Relaxed structures: Zr2Sn3S10

In Zr2Sn3S10, one Sn atom in 9 (site 2 of 2) was replaced by Al, In or Bi. All runs used one cell of 45 atoms, in which the atoms and the lattice relaxed.

Al substituting for Sn (site 2 of 2) in Zr2Sn3S10 (P-3m1), 1 in 9, relaxed in r2SCAN+D3(BJ):
{"group": "P31m", "cell": {"a": 6.339, "c": 28.878}, "sites": [["Al", "1a", 0, 0, 0.2002], ["S", "3c", 0, 0.3191, 0.2478], ["S", "3c", 0, 0.3333, 0.6473], ["S", "3c", 0, 0.3333, 0.8516], ["S", "3c", 0, 0.3334, 0.4454], ["S", "3c", 0, 0.3335, 0.0568], ["S", "3c", 0, 0.6667, 0.5471], ["S", "3c", 0, 0.6667, 0.7504], ["S", "3c", 0, 0.6667, 0.3453], ["S", "3c", 0, 0.6668, 0.9556], ["S", "3c", 0, 0.6806, 0.1526], ["Sn", "1a", 0, 0, 0.0064], ["Sn", "1a", 0, 0, 0.801], ["Sn", "2b", "1/3", "2/3", 0.0063], ["Sn", "2b", "1/3", "2/3", 0.2003], ["Sn", "2b", "1/3", "2/3", 0.801], ["Zr", "1a", 0, 0, 0.3952], ["Zr", "1a", 0, 0, 0.5972], ["Zr", "2b", "1/3", "2/3", 0.3952], ["Zr", "2b", "1/3", "2/3", 0.5972]]}

Al substituting for Sn (site 2 of 2) in Zr2Sn3S10 (P-3m1), 1 in 9, relaxed in rVV10:
{"group": "P31m", "cell": {"a": 6.442, "c": 28.658}, "sites": [["Al", "1a", 0, 0, 0.1989], ["S", "3c", 0, 0.3166, 0.2479], ["S", "3c", 0, 0.3333, 0.6487], ["S", "3c", 0, 0.3333, 0.8538], ["S", "3c", 0, 0.3335, 0.4465], ["S", "3c", 0, 0.3336, 0.0578], ["S", "3c", 0, 0.6667, 0.5474], ["S", "3c", 0, 0.6667, 0.7494], ["S", "3c", 0, 0.6668, 0.3452], ["S", "3c", 0, 0.6669, 0.9532], ["S", "3c", 0, 0.6826, 0.15], ["Sn", "1a", 0, 0, 0.0057], ["Sn", "1a", 0, 0, 0.8016], ["Sn", "2b", "1/3", "2/3", 0.0056], ["Sn", "2b", "1/3", "2/3", 0.1992], ["Sn", "2b", "1/3", "2/3", 0.8016], ["Zr", "1a", 0, 0, 0.3958], ["Zr", "1a", 0, 0, 0.598], ["Zr", "2b", "1/3", "2/3", 0.3957], ["Zr", "2b", "1/3", "2/3", 0.598]]}

In substituting for Sn (site 2 of 2) in Zr2Sn3S10 (P-3m1), 1 in 9, spin-polarized, relaxed in r2SCAN+D3(BJ):
{"group": "P31m", "cell": {"a": 6.348, "c": 29.415}, "sites": [["In", "1a", 0, 0, 0.2022], ["S", "3c", 0, 0.3329, 0.05], ["S", "3c", 0, 0.3333, 0.4495], ["S", "3c", 0, 0.3333, 0.6476], ["S", "3c", 0, 0.3333, 0.8481], ["S", "3c", 0, 0.3397, 0.2523], ["S", "3c", 0, 0.6597, 0.1519], ["S", "3c", 0, 0.6663, 0.9507], ["S", "3c", 0, 0.6666, 0.5495], ["S", "3c", 0, 0.6667, 0.7489], ["S", "3c", 0, 0.6667, 0.3514], ["Sn", "1a", 0, 0, 0.0003], ["Sn", "1a", 0, 0, 0.7986], ["Sn", "2b", "1/3", "2/3", 0.0005], ["Sn", "2b", "1/3", "2/3", 0.2022], ["Sn", "2b", "1/3", "2/3", 0.7986], ["Zr", "1a", 0, 0, 0.4003], ["Zr", "1a", 0, 0, 0.5986], ["Zr", "2b", "1/3", "2/3", 0.4003], ["Zr", "2b", "1/3", "2/3", 0.5986]]}

In substituting for Sn (site 2 of 2) in Zr2Sn3S10 (P-3m1), 1 in 9, spin-polarized, relaxed in rVV10:
{"group": "P31m", "cell": {"a": 6.46, "c": 28.965}, "sites": [["In", "1a", 0, 0, 0.2005], ["S", "3c", 0, 0.3327, 0.0528], ["S", "3c", 0, 0.3333, 0.4494], ["S", "3c", 0, 0.3333, 0.8516], ["S", "3c", 0, 0.3333, 0.6491], ["S", "3c", 0, 0.3401, 0.2518], ["S", "3c", 0, 0.6611, 0.1482], ["S", "3c", 0, 0.6661, 0.9497], ["S", "3c", 0, 0.6666, 0.3496], ["S", "3c", 0, 0.6666, 0.7485], ["S", "3c", 0, 0.6667, 0.5492], ["Sn", "1a", 0, 0, 0.0012], ["Sn", "1a", 0, 0, 0.8001], ["Sn", "2b", "1/3", "2/3", 0.0015], ["Sn", "2b", "1/3", "2/3", 0.2], ["Sn", "2b", "1/3", "2/3", 0.8001], ["Zr", "1a", 0, 0, 0.3993], ["Zr", "1a", 0, 0, 0.5991], ["Zr", "2b", "1/3", "2/3", 0.3994], ["Zr", "2b", "1/3", "2/3", 0.5991]]}

Bi substituting for Sn (site 2 of 2) in Zr2Sn3S10 (P-3m1), 1 in 9, spin-polarized, relaxed in r2SCAN+D3(BJ):
{"group": "P31m", "cell": {"a": 6.371, "c": 29.554}, "sites": [["Bi", "1a", 0, 0, 0.2014], ["S", "3c", 0, 0.3328, 0.048], ["S", "3c", 0, 0.3333, 0.4507], ["S", "3c", 0, 0.3333, 0.8474], ["S", "3c", 0, 0.3333, 0.6482], ["S", "3c", 0, 0.3526, 0.2526], ["S", "3c", 0, 0.6476, 0.1503], ["S", "3c", 0, 0.6663, 0.9495], ["S", "3c", 0, 0.6666, 0.749], ["S", "3c", 0, 0.6667, 0.5509], ["S", "3c", 0, 0.6667, 0.3534], ["Sn", "1a", 0, 0, 0.7982], ["Sn", "1a", 0, 0, 0.9986], ["Sn", "2b", "1/3", "2/3", 0.2014], ["Sn", "2b", "1/3", "2/3", 0.7982], ["Sn", "2b", "1/3", "2/3", 0.9989], ["Zr", "1a", 0, 0, 0.402], ["Zr", "1a", 0, 0, 0.5995], ["Zr", "2b", "1/3", "2/3", 0.4021], ["Zr", "2b", "1/3", "2/3", 0.5995]]}

Bi substituting for Sn (site 2 of 2) in Zr2Sn3S10 (P-3m1), 1 in 9, spin-polarized, relaxed in rVV10:
{"group": "P31m", "cell": {"a": 6.475, "c": 29.241}, "sites": [["Bi", "1a", 0, 0, 0.2006], ["S", "3c", 0, 0.3326, 0.0496], ["S", "3c", 0, 0.3332, 0.4512], ["S", "3c", 0, 0.3333, 0.85], ["S", "3c", 0, 0.3333, 0.6494], ["S", "3c", 0, 0.3532, 0.2534], ["S", "3c", 0, 0.648, 0.1475], ["S", "3c", 0, 0.666, 0.9476], ["S", "3c", 0, 0.6666, 0.7481], ["S", "3c", 0, 0.6666, 0.3525], ["S", "3c", 0, 0.6667, 0.5507], ["Sn", "1a", 0, 0, 0.7991], ["Sn", "1a", 0, 0, 0.9984], ["Sn", "2b", "1/3", "2/3", 0.2004], ["Sn", "2b", "1/3", "2/3", 0.7991], ["Sn", "2b", "1/3", "2/3", 0.9987], ["Zr", "1a", 0, 0, 0.4017], ["Zr", "1a", 0, 0, 0.6], ["Zr", "2b", "1/3", "2/3", 0.4019], ["Zr", "2b", "1/3", "2/3", 0.6]]}
